Crystal record: NaLiSb2F12 (R-3m)

The starting structure is that of NaSbF6 (Fm-3m), with half of the Na replaced by Li in one ordered arrangement.

VASP relaxed the cell in PBEsol, with PBE PAW potentials (Li_sv, F, Na_pv, Sb), a 520 eV cutoff, Gaussian smearing of 0.02 eV. That geometry also served for the hybrid HSE06@PBE (GPAW). A copy was also relaxed with the machine-learned potential PET-MAD-S 1.6+D3(BJ).

Computing times, on virtual CPUs of a shared server
Method | k-points | One run
PBEsol (VASP) | 5×5×5 | not given
HSE06@PBE (GPAW) | 3×3×3 | 9.7 min on 4 CPUs
PET-MAD-S 1.6+D3(BJ) | n/a | under 1 s on 1 CPU
One run is the wall time to compute the 16-atom cell from scratch, at fixed geometry with those k-points, plus any analysis of its bands, orbitals and charges, which differs between methods.

The crystal is trigonal (R-3m). Its primitive cell in POSCAR format:
NaLiSb2F12
1.0
2.8396 4.9184 0
-2.8396 4.9184 0
0 -3.2789 9.5648
Li F Na Sb
1 12 1 2
Direct
0.5 0.5 0.5
0.8743 0.8743 0.152
0.4034 0.8743 0.152
0.1257 0.1257 0.848
0.1257 0.5966 0.848
0.8743 0.4034 0.152
0.5966 0.1257 0.848
0.3649 0.3649 0.618
0.8883 0.3649 0.618
0.6351 0.6351 0.382
0.6351 0.1117 0.382
0.3649 0.8883 0.618
0.1117 0.6351 0.382
0 0 0
0.244 0.244 0.7319
0.756 0.756 0.2681

Property | Method and value
Band gap (eV) | PBEsol gives 4.90, HSE06@PBE gives 7.39
Formation energy (eV/atom) | PBEsol gives −2.544, PET-MAD-S 1.6+D3(BJ) gives −2.725
Volume per atom (Å³) | PBEsol gives 16.70, PET-MAD-S 1.6+D3(BJ) gives 16.12
Harmonic-mean electron mass (m_e) | PBEsol gives 0.946

In PBEsol the gap is direct; the valence edge is mainly F p; the conduction edge is mainly F p and Sb s.

At 0 K, PET-MAD-S 1.6+D3(BJ) finds it unstable, with imaginary vibration at the zone centre (down to 57i cm⁻¹).